Y2TiHf3Ir6 (Immm)

Y2TiHf3Ir6 was modelled from ScHfIr2 (I4/mmm) by replacing 66.7% of the Sc by Y in an ordered pattern, then replacing Sc by Ti.

How was it computed?
We optimised the atoms and lattice with plane-wave r2SCAN in our DFT code, keeping the symmetry. For comparison we relaxed it with the hybrid HSE06 (our DFT code), PBEsol (VASP) and rVV10+SOC (our DFT code).

Computing times, on virtual CPUs of a shared AMD EPYC server
Method | k-points | One run
r2SCAN (our DFT code) | 7×7×7 | 1.8 min on 2 CPUs
r2SCAN (VASP) | 7×7×7 | not given
PBEsol (VASP) | 7×7×7 | not given
rVV10+SOC (our DFT code) | 7×7×7 | 1.7 min on 4 CPUs
TASK (VASP) | 7×7×7 | not given
r2SCAN+SOC (our DFT code) | 7×7×7 | 2.7 min on 4 CPUs
HSE06 (our DFT code) | 7×7×7 | 1.8 min on 16 CPUs
One run is the wall time to compute the 12-atom cell from scratch, at fixed geometry with those k-points, plus any analysis of its bands, orbitals and charges, which differs between methods.

HSE06 tends to make a metal's bands too wide and its moments too large, so a GGA is often nearer to measurement. The density of states is a broadened average over interpolated bands, and can be 20% or more from the value at the Fermi level itself. The k-mesh alone can make changes of about 3% in the density of states, so its trend here is hardly resolved.

Where are the atoms?
The crystal is orthorhombic (Immm). Its primitive cell in extended XYZ format, in Å:
12
Lattice="0 -4.4674 0 0 0 7.1377 -6.6639 2.2337 -3.5689" pbc="T T T"
Y -0.12 0 0
Y -4.322 0 0
Ti -2.221 -2.234 3.569
Hf -6.623 -2.234 0
Hf -4.484 0 3.569
Hf -2.221 -2.234 0
Ir -0.074 -2.234 1.919
Ir -4.368 -2.234 1.919
Ir -2.221 0 5.087
Ir -4.368 -2.234 -1.919
Ir -2.221 0 2.051
Ir -0.074 -2.234 5.218

What does the calculation predict?
Method | Formation energy (eV/atom) | Volume per atom (Å³) | Density of states within 0.4 eV of E_F (states/eV per atom)
r2SCAN | −0.883 | 17.71 | 0.61
HSE06 | −0.953 | 17.63 | 0.39
PBEsol | −0.807 | 17.27 | 0.68
rVV10+SOC | −0.795 | 18.35 | 0.75

It has no band gap in r2SCAN. It has none in HSE06 either.

What is known of its stability?
At 0 K, the machine-learned potential MACE-MPA-0 finds no imaginary vibration in a supercell of 24 atoms.